Relaxed structures: BaWN3

One point defect at a time was put into BaWN3: N vacancy (site 4 of 6); Ba vacancy (site 1 of 2). The perfect cell has 30 atoms. Its lattice was held, and the atoms relaxed.

A neutral N vacancy (site 4 of 6) in BaWN3 (P1), 30-atom cell, relaxed in r2SCAN:
29
Lattice="-3.8468 6.6079 0.0148 2.8921 4.0025 6.3622 4.4283 2.6056 -6.32" pbc="T T T"
N 2.339 7.46 -5.17
N 0.5 8.806 -3.581
W 2.495 1.596 -3.294
Ba 0.512 4.901 -3.303
Ba 4.238 4.999 -3.332
W 2.304 8.202 -3.252
N -1.418 6.719 -2.296
N 2.191 6.751 -2.24
N 2.529 3.293 -1.916
N 2.417 9.956 -1.932
N 3.525 3.685 -0.897
N 3.411 10.31 -0.893
N -0.202 3.537 -0.81
W 1.551 10.07 -0.076
W 1.715 3.345 -0.041
Ba -0.125 6.563 0.03
W 5.228 10.004 0.013
Ba 3.509 6.609 0.078
N 1.791 1.807 0.861
N 1.589 8.561 0.874
N 5.269 8.524 1.002
N 1.538 11.491 1.134
N 1.668 4.669 1.287
N 3.563 6.14 2.774
N -0.177 6.01 2.872
W 1.679 5.72 3.004
Ba -0.257 8.914 2.967
N 1.795 6.966 4.6
Ba 2.853 4.034 6.319

A neutral N vacancy (site 4 of 6) in BaWN3 (P1), 30-atom cell, relaxed in PBEsol:
29
Lattice="-3.8148 6.5202 0.0438 2.8821 3.9856 6.3354 4.4051 2.5511 -6.2625" pbc="T T T"
N 2.335 7.36 -5.095
N 0.499 8.706 -3.527
W 2.472 1.578 -3.268
Ba 0.514 4.839 -3.257
Ba 4.226 4.946 -3.293
W 2.294 8.1 -3.196
N -1.412 6.609 -2.232
N 2.18 6.641 -2.182
N 2.531 3.266 -1.902
N 2.431 9.834 -1.885
N 3.515 3.617 -0.898
N 3.405 10.162 -0.858
N -0.188 3.469 -0.786
W 1.714 3.299 -0.024
W 1.55 9.948 -0.037
Ba -0.114 6.472 0.066
Ba 3.493 6.537 0.106
W 5.204 9.886 0.057
N -2.024 8.277 0.928
N 1.588 8.437 0.921
N 5.249 8.407 1.057
N 1.543 11.365 1.184
N 1.675 4.616 1.309
N 3.545 6.117 2.766
N -0.17 5.959 2.875
W 1.677 5.665 3.015
Ba -0.235 8.826 2.98
N 1.813 6.899 4.606
Ba 2.84 4.024 6.296

A neutral N vacancy (site 4 of 6) in BaWN3 (P1), 30-atom cell, relaxed in r2SCAN+rVV10:
29
Lattice="-3.8346 6.5559 0.0372 2.8981 4.0015 6.3578 4.4099 2.561 -6.2754" pbc="T T T"
N 2.328 7.377 -5.104
N 0.494 8.74 -3.534
W 2.481 1.577 -3.268
Ba 0.502 4.861 -3.273
Ba 4.227 4.973 -3.299
W 2.289 8.133 -3.195
N -1.429 6.654 -2.239
N 2.16 6.688 -2.176
N 2.523 3.271 -1.898
N 2.413 9.883 -1.886
N 3.522 3.654 -0.878
N -0.196 3.504 -0.792
N 3.412 10.23 -0.846
W 1.716 3.317 -0.025
W 1.555 9.992 -0.032
Ba -0.109 6.512 0.053
Ba 3.516 6.567 0.1
W 5.222 9.93 0.064
N -2.039 8.334 0.911
N 1.597 8.481 0.914
N 5.267 8.449 1.05
N 1.546 11.402 1.19
N 1.673 4.629 1.316
N 3.561 6.116 2.791
N -0.171 5.966 2.896
W 1.683 5.683 3.025
Ba -0.246 8.873 2.986
N 1.804 6.935 4.612
Ba 2.864 4.045 6.294

A neutral Ba vacancy (site 1 of 2) in BaWN3 (P1), 30-atom cell, spin-polarized, relaxed in r2SCAN:
29
Lattice="-3.8468 6.6079 0.0148 2.8921 4.0025 6.3622 4.4283 2.6056 -6.32" pbc="T T T"
N 2.405 4.506 -5.328
N 2.397 7.422 -5.159
N 0.527 8.735 -3.587
W 2.402 1.612 -3.374
Ba 4.25 4.93 -3.287
W 2.317 8.183 -3.287
Ba 0.463 5.068 -3.169
N -1.559 6.765 -2.388
N 2.316 6.699 -2.337
N 2.446 9.814 -1.87
N 2.609 3.17 -1.798
N 3.429 10.188 -0.851
N -0.235 3.352 -0.844
N 3.49 3.436 -0.829
Ba -3.674 6.611 -0.085
W 1.636 3.42 0.012
Ba 3.436 6.77 0.035
W 1.591 10.05 -0.02
W 5.239 9.989 0.062
N 1.619 1.973 0.999
N 1.667 8.624 1.002
N 1.683 4.86 1.141
N 1.541 11.542 1.085
N 3.535 6.249 2.738
N -0.164 6.102 2.805
Ba -0.318 8.829 2.93
W 1.597 5.57 3.001
N 1.593 4.117 4.016
N 1.765 7.145 4.549

A neutral Ba vacancy (site 1 of 2) in BaWN3 (P1), 30-atom cell, spin-polarized, relaxed in r2SCAN+rVV10 (doubtful):
29
Lattice="-3.8346 6.5559 0.0372 2.8981 4.0015 6.3578 4.4099 2.561 -6.2754" pbc="T T T"
N 2.405 4.429 -5.281
N 2.392 7.34 -5.098
N 0.52 8.661 -3.537
W 2.393 1.588 -3.334
Ba 4.239 4.895 -3.255
Ba 0.462 5.023 -3.152
W 2.309 8.115 -3.235
N 2.304 6.633 -2.283
N -1.554 6.7 -2.307
N 2.603 3.155 -1.785
N 2.443 9.743 -1.822
N -0.229 3.326 -0.837
N 3.483 3.42 -0.813
N 3.428 10.098 -0.8
Ba -3.661 6.564 -0.065
W 1.635 3.402 0.023
W 1.59 9.961 0.026
Ba 3.456 6.711 0.056
W 5.236 9.914 0.109
N 1.63 1.949 1.002
N 1.657 8.523 1.031
N 1.678 4.832 1.165
N 1.549 11.434 1.156
N -0.163 6.086 2.811
N 3.532 6.215 2.759
W 1.595 5.553 3.018
Ba -0.307 8.801 2.96
N 1.579 4.105 4.042
N 1.772 7.126 4.551
